Relaxed structures: CoFe

In CoFe, every Fe atom was replaced by Mn or Ru. Each began in the structure of CoFe, and the atoms and the lattice relaxed within its symmetry.

CoMn (Pmmn), relaxed in PBEsol:
{"group": "Pmmn", "origin": 2, "cell": {"a": 2.401, "b": 3.451, "c": 4.865}, "sites": [["Co", "2b", 0.25, 0.75, 0.6279], ["Mn", "2b", 0.25, 0.75, 0.1314]]}

CoRu (P21/m), held on the lattice of CoFe, relaxed in PBEsol:
{"group": "P2_1/m", "cell": {"a": 2.432, "b": 3.947, "c": 4.629, "beta": 100.49}, "sites": [["Co", "2e", 0.0613, 0.75, 0.6357], ["Ru", "2e", 0.3632, 0.75, 0.1643]]}
